Relaxed structures: Sn4AsS2Cl

In Sn4AsS2Cl, a fraction x of the Sn atoms was replaced by Ge. Every composition used one cell of 8 atoms with 4 of these sites, and the atoms and the lattice relaxed.

Sn4AsS2Cl (Pm), relaxed in LDA (VASP):
{"group": "Pm", "cell": {"a": 4.379, "b": 4.021, "c": 10.907, "beta": 90.41}, "sites": [["As", "1b", 0.7401, 0.5, 0.3629], ["Cl", "1b", 0.2458, 0.5, 0.8606], ["S", "1a", 0.2292, 0, 0.1379], ["S", "1a", 0.7818, 0, 0.6594], ["Sn", "1a", 0.145, 0, 0.3767], ["Sn", "1a", 0.8164, 0, 0.8945], ["Sn", "1b", 0.4189, 0.5, 0.5842], ["Sn", "1b", 0.6228, 0.5, 0.1239]]}

Sn3GeAsS2Cl (Pm), relaxed in LDA (VASP):
{"group": "Pm", "cell": {"a": 4.324, "b": 3.914, "c": 10.909, "beta": 90.03}, "sites": [["As", "1b", 0.7765, 0.5, 0.3666], ["Cl", "1b", 0.2444, 0.5, 0.8626], ["Ge", "1a", 0.1464, 0, 0.3722], ["S", "1a", 0.2309, 0, 0.1527], ["S", "1a", 0.7776, 0, 0.6559], ["Sn", "1a", 0.7838, 0, 0.8875], ["Sn", "1b", 0.4044, 0.5, 0.5733], ["Sn", "1b", 0.636, 0.5, 0.1292]]}

Sn2Ge2AsS2Cl (Pm), relaxed in LDA (VASP):
{"group": "Pm", "cell": {"a": 4.319, "b": 3.879, "c": 10.604, "beta": 90.19}, "sites": [["As", "1b", 0.7701, 0.5, 0.3658], ["Cl", "1b", 0.2243, 0.5, 0.8665], ["Ge", "1a", 0.1413, 0, 0.3727], ["Ge", "1a", 0.8296, 0, 0.8833], ["S", "1a", 0.2277, 0, 0.1493], ["S", "1a", 0.7767, 0, 0.6667], ["Sn", "1b", 0.3957, 0.5, 0.5775], ["Sn", "1b", 0.6345, 0.5, 0.1181]]}

SnGe3AsS2Cl (Pm), relaxed in LDA (VASP):
{"group": "Pm", "cell": {"a": 4.579, "b": 3.827, "c": 9.917, "beta": 90.58}, "sites": [["As", "1b", 0.7457, 0.5, 0.3549], ["Cl", "1b", 0.1982, 0.5, 0.8542], ["Ge", "1a", 0.8577, 0, 0.9054], ["Ge", "1b", 0.4566, 0.5, 0.578], ["Ge", "1b", 0.5937, 0.5, 0.1127], ["S", "1a", 0.2621, 0, 0.1354], ["S", "1a", 0.7501, 0, 0.6653], ["Sn", "1a", 0.1359, 0, 0.3941]]}

Ge4AsS2Cl (Pm), relaxed in LDA (VASP):
{"group": "Pm", "cell": {"a": 4.332, "b": 3.727, "c": 10.11, "beta": 90.78}, "sites": [["As", "1b", 0.7689, 0.5, 0.3619], ["Cl", "1b", 0.2114, 0.5, 0.8609], ["Ge", "1a", 0.1456, 0, 0.3827], ["Ge", "1a", 0.8219, 0, 0.8924], ["Ge", "1b", 0.436, 0.5, 0.5708], ["Ge", "1b", 0.6083, 0.5, 0.1233], ["S", "1a", 0.2481, 0, 0.1484], ["S", "1a", 0.7598, 0, 0.6596]]}
